Monoclinic Hf2Sn2Se7S from first principles

This crystal was derived from HfSnS4 (P3m1; itself made from SnS2 by substitution) by replacing 87.5% of the S by Se in an ordered pattern.

The DFT code relaxed the cell in PBE+D3(BJ), with the DFT code's soft PAW datasets, plane waves to 420 eV, Gaussian smearing of 0.02 eV. That geometry also served for r2SCAN+D3(BJ)-ATM. A copy was also relaxed with the machine-learned potential MACE-MPA-0+D3(BJ).

Computing times, on virtual CPUs of a shared Intel Xeon (Granite Rapids) server
Method | k-points | One run
PBE+D3(BJ) | 7×7×7 | 4.7 min on 6 CPUs
r2SCAN+D3(BJ)-ATM | 7×7×7 | 3.8 min on 4 CPUs
MACE-MPA-0+D3(BJ) | n/a | under 1 s on 1 CPU
One run is the wall time to compute the 12-atom cell from scratch, at fixed geometry with those k-points, plus any analysis of its bands, orbitals and charges, which differs between methods.

The formation energy's elemental references include the S8 molecule.

The crystal is monoclinic, Cm (No. 8), with a = 25.337 Å, b = 3.761 Å, c = 6.507 Å, β = 104.9°. Its sites are Se 2a (0.8787, 0, 0.545), 2a (0.1276, 0, 0.462), 2a (0.6274, 0, 0.960), 2a (0.9954, 0, 0.997), 2a (0.4954, 0, 0.494), 2a (0.2509, 0, 0.252), 2a (0.7501, 0, 0.749); S 2a (0.3711, 0, 0.038); Sn 2a (0.5619, 0, 0.229), 2a (0.0611, 0, 0.728); Hf 2a (0.3150, 0, 0.651), 2a (0.8155, 0, 0.146).

At 0 K, MACE-MPA-0+D3(BJ) finds no imaginary vibration in a supercell of 48 atoms. Its PBE+D3(BJ) energy of mixing from HfSnS4 and HfSnSe4 in the P3m1 structure is −8 meV/atom.

Property | PBE+D3(BJ) | MACE-MPA-0+D3(BJ) | r2SCAN+D3(BJ)-ATM
Band gap (eV) | 0.54 | n/a | 0.83
Formation energy (eV/atom) | −0.882 | −0.920 | n/a
Volume per atom (Å³) | 24.97 | 25.17 | n/a
Bulk modulus (GPa) | n/a | 25 | n/a

In PBE+D3(BJ) the gap is nearly direct in this ordered cell; the valence edge is mainly Se p; the conduction edge is mainly Se p and Hf d.